Relaxed structures: BiSbTe3

The amount of Pb in BiSbTe3 was varied, by putting it in place of one Bi atom in cells of 35 and 20 atoms. In each cell the atoms and the lattice relaxed.

Pb substituting for Bi in BiSbTe3 (R3m), 14.3% Pb, relaxed in r2SCAN+D3(BJ) (VASP):
{"group": "R3", "cell": {"a": 11.458, "c": 31.236}, "sites": [["Bi", "9b", 0.0462, 0.2386, 0.6362], ["Bi", "9b", 0.144, 0.7167, 0.9694], ["Pb", "3a", 0, 0, 0.9701], ["Sb", "3a", 0, 0, 0.1732], ["Sb", "9b", 0.0472, 0.238, 0.8401], ["Sb", "9b", 0.1417, 0.7128, 0.1737], ["Te", "3a", 0, 0, 0.3586], ["Te", "3a", 0, 0, 0.5685], ["Te", "3a", 0, 0, 0.7867], ["Te", "9b", 0.0465, 0.2374, 0.2359], ["Te", "9b", 0.0489, 0.2442, 0.026], ["Te", "9b", 0.0508, 0.2389, 0.4532], ["Te", "9b", 0.14, 0.7153, 0.5683], ["Te", "9b", 0.1417, 0.7124, 0.3583], ["Te", "9b", 0.1438, 0.7155, 0.7867]]}

Pb substituting for Bi in BiSbTe3 (R3m), 14.3% Pb, relaxed in rev-vdW-DF2 (VASP):
{"group": "R3", "cell": {"a": 11.54, "c": 30.832}, "sites": [["Bi", "9b", 0.0462, 0.2385, 0.2086], ["Bi", "9b", 0.1436, 0.7164, 0.5418], ["Pb", "3a", 0, 0, 0.5427], ["Sb", "3a", 0, 0, 0.7435], ["Sb", "9b", 0.0476, 0.2381, 0.4104], ["Sb", "9b", 0.1421, 0.7134, 0.7439], ["Te", "3a", 0, 0, 0.1403], ["Te", "3a", 0, 0, 0.3557], ["Te", "3a", 0, 0, 0.9325], ["Te", "9b", 0.0466, 0.2373, 0.8074], ["Te", "9b", 0.0491, 0.2441, 0.5999], ["Te", "9b", 0.0503, 0.2386, 0.0221], ["Te", "9b", 0.1402, 0.7153, 0.1399], ["Te", "9b", 0.1417, 0.7124, 0.9321], ["Te", "9b", 0.1434, 0.7151, 0.3556]]}

Pb substituting for Bi in BiSbTe3 (R3m), 25% Pb, relaxed in r2SCAN+D3(BJ) (VASP):
{"group": "R3m", "cell": {"a": 8.629, "c": 31.062}, "sites": [["Bi", "9b", 0.1677, 0.3354, 0.7326], ["Pb", "3a", 0, 0, 0.3984], ["Sb", "3a", 0, 0, 0.6035], ["Sb", "9b", 0.0008, 0.5004, 0.6007], ["Te", "3a", 0, 0, 0.2135], ["Te", "3a", 0, 0, 0.7885], ["Te", "3a", 0, 0, 0.9979], ["Te", "9b", 0.0039, 0.502, 0.789], ["Te", "9b", 0.1671, 0.3342, 0.547], ["Te", "9b", 0.1683, 0.3366, 0.3301]]}

Pb substituting for Bi in BiSbTe3 (R3m), 25% Pb, relaxed in rev-vdW-DF2 (VASP):
{"group": "R3m", "cell": {"a": 8.679, "c": 30.771}, "sites": [["Bi", "9b", 0.1676, 0.3353, 0.2336], ["Pb", "3a", 0, 0, 0.8995], ["Sb", "3a", 0, 0, 0.1022], ["Sb", "9b", 0.0006, 0.5003, 0.0996], ["Te", "3a", 0, 0, 0.2912], ["Te", "3a", 0, 0, 0.4981], ["Te", "3a", 0, 0, 0.7111], ["Te", "9b", 0.0035, 0.5018, 0.2916], ["Te", "9b", 0.1669, 0.3339, 0.0444], ["Te", "9b", 0.1684, 0.3369, 0.8301]]}
